Relaxed structures: Ti2Co

Hydrostatic pressure was applied to Ti2Co. The atoms and the lattice relaxed at each pressure.

Ti2Co (I4/mmm), spin-polarized, relaxed in rev-vdW-DF2 (VASP):
{"group": "I4/mmm", "cell": {"a": 2.964, "c": 9.513}, "sites": [["Co", "2a", 0, 0, 0], ["Ti", "4e", 0, 0, 0.3442]]}

Ti2Co (I4/mmm), spin-polarized, relaxed in OFR2 (VASP):
{"group": "I4/mmm", "cell": {"a": 2.966, "c": 9.549}, "sites": [["Co", "2a", 0, 0, 0], ["Ti", "4e", 0, 0, 0.3451]]}

Ti2Co (I4/mmm), spin-polarized, relaxed in r2SCAN+rVV10 (VASP):
{"group": "I4/mmm", "cell": {"a": 2.995, "c": 9.584}, "sites": [["Co", "2a", 0, 0, 0], ["Ti", "4e", 0, 0, 0.3452]]}

Ti2Co (I4/mmm), spin-polarized, relaxed in HISS (our DFT code):
{"group": "I4/mmm", "cell": {"a": 3.035, "c": 9.662}, "sites": [["Co", "2a", 0, 0, 0], ["Ti", "4e", 0, 0, 0.3444]]}

Ti2Co (I4/mmm), spin-polarized, relaxed in optB88-vdW (SIESTA):
{"group": "I4/mmm", "cell": {"a": 2.977, "c": 9.539}, "sites": [["Co", "2a", 0, 0, 0], ["Ti", "4e", 0, 0, 0.3441]]}

Ti2Co (I4/mmm), at 2 GPa, spin-polarized, relaxed in r2SCAN (our DFT code):
{"group": "I4/mmm", "cell": {"a": 2.99, "c": 9.556}, "sites": [["Co", "2a", 0, 0, 0], ["Ti", "4e", 0, 0, 0.345]]}

Ti2Co (I4/mmm), at 2 GPa, spin-polarized, relaxed in PBEsol (our DFT code):
{"group": "I4/mmm", "cell": {"a": 2.942, "c": 9.412}, "sites": [["Co", "2a", 0, 0, 0], ["Ti", "4e", 0, 0, 0.3441]]}

Ti2Co (I4/mmm), at 2 GPa, spin-polarized, relaxed in OFR2 (VASP):
{"group": "I4/mmm", "cell": {"a": 2.954, "c": 9.489}, "sites": [["Co", "2a", 0, 0, 0], ["Ti", "4e", 0, 0, 0.3447]]}

Ti2Co (I4/mmm), at 2 GPa, spin-polarized, relaxed in r2SCAN+rVV10 (VASP):
{"group": "I4/mmm", "cell": {"a": 2.982, "c": 9.536}, "sites": [["Co", "2a", 0, 0, 0], ["Ti", "4e", 0, 0, 0.345]]}

Ti2Co (I4/mmm), at 2 GPa, spin-polarized, relaxed in HSE06 (our DFT code):
{"group": "I4/mmm", "cell": {"a": 3.013, "c": 9.642}, "sites": [["Co", "2a", 0, 0, 0], ["Ti", "4e", 0, 0, 0.3449]]}

Ti2Co (I4/mmm), at 2 GPa, spin-polarized, relaxed in HISS (our DFT code):
{"group": "I4/mmm", "cell": {"a": 3.021, "c": 9.617}, "sites": [["Co", "2a", 0, 0, 0], ["Ti", "4e", 0, 0, 0.3444]]}

Ti2Co (I4/mmm), at 4 GPa, spin-polarized, relaxed in r2SCAN (our DFT code):
{"group": "I4/mmm", "cell": {"a": 2.978, "c": 9.51}, "sites": [["Co", "2a", 0, 0, 0], ["Ti", "4e", 0, 0, 0.3449]]}

Ti2Co (I4/mmm), at 4 GPa, spin-polarized, relaxed in PBEsol (our DFT code):
{"group": "I4/mmm", "cell": {"a": 2.931, "c": 9.371}, "sites": [["Co", "2a", 0, 0, 0], ["Ti", "4e", 0, 0, 0.3439]]}

Ti2Co (I4/mmm), at 4 GPa, spin-polarized, relaxed in OFR2 (VASP):
{"group": "I4/mmm", "cell": {"a": 2.943, "c": 9.445}, "sites": [["Co", "2a", 0, 0, 0], ["Ti", "4e", 0, 0, 0.3445]]}

Ti2Co (I4/mmm), at 4 GPa, spin-polarized, relaxed in r2SCAN+rVV10 (VASP):
{"group": "I4/mmm", "cell": {"a": 2.969, "c": 9.492}, "sites": [["Co", "2a", 0, 0, 0], ["Ti", "4e", 0, 0, 0.3448]]}

Ti2Co (I4/mmm), at 4 GPa, spin-polarized, relaxed in HSE06 (our DFT code):
{"group": "I4/mmm", "cell": {"a": 3.0, "c": 9.594}, "sites": [["Co", "2a", 0, 0, 0], ["Ti", "4e", 0, 0, 0.3449]]}

Ti2Co (I4/mmm), at 4 GPa, spin-polarized, relaxed in HISS (our DFT code):
{"group": "I4/mmm", "cell": {"a": 3.008, "c": 9.574}, "sites": [["Co", "2a", 0, 0, 0], ["Ti", "4e", 0, 0, 0.3444]]}

Ti2Co (I4/mmm), at 8 GPa, spin-polarized, relaxed in r2SCAN (our DFT code):
{"group": "I4/mmm", "cell": {"a": 2.954, "c": 9.426}, "sites": [["Co", "2a", 0, 0, 0], ["Ti", "4e", 0, 0, 0.3446]]}

Ti2Co (I4/mmm), at 8 GPa, spin-polarized, relaxed in PBEsol (our DFT code):
{"group": "I4/mmm", "cell": {"a": 2.911, "c": 9.295}, "sites": [["Co", "2a", 0, 0, 0], ["Ti", "4e", 0, 0, 0.3436]]}

Ti2Co (I4/mmm), at 8 GPa, spin-polarized, relaxed in rev-vdW-DF2 (VASP):
{"group": "I4/mmm", "cell": {"a": 2.92, "c": 9.349}, "sites": [["Co", "2a", 0, 0, 0], ["Ti", "4e", 0, 0, 0.3435]]}

Ti2Co (I4/mmm), at 8 GPa, spin-polarized, relaxed in OFR2 (VASP):
{"group": "I4/mmm", "cell": {"a": 2.921, "c": 9.365}, "sites": [["Co", "2a", 0, 0, 0], ["Ti", "4e", 0, 0, 0.3442]]}

Ti2Co (I4/mmm), at 8 GPa, spin-polarized, relaxed in r2SCAN+rVV10 (VASP):
{"group": "I4/mmm", "cell": {"a": 2.946, "c": 9.41}, "sites": [["Co", "2a", 0, 0, 0], ["Ti", "4e", 0, 0, 0.3445]]}

Ti2Co (I4/mmm), at 8 GPa, spin-polarized, relaxed in HSE06 (our DFT code):
{"group": "I4/mmm", "cell": {"a": 2.976, "c": 9.504}, "sites": [["Co", "2a", 0, 0, 0], ["Ti", "4e", 0, 0, 0.3448]]}

Ti2Co (I4/mmm), at 8 GPa, spin-polarized, relaxed in HISS (our DFT code):
{"group": "I4/mmm", "cell": {"a": 2.983, "c": 9.496}, "sites": [["Co", "2a", 0, 0, 0], ["Ti", "4e", 0, 0, 0.3445]]}

Ti2Co (I4/mmm), at 8 GPa, spin-polarized, relaxed in optB88-vdW (SIESTA):
{"group": "I4/mmm", "cell": {"a": 2.936, "c": 9.366}, "sites": [["Co", "2a", 0, 0, 0], ["Ti", "4e", 0, 0, 0.3434]]}
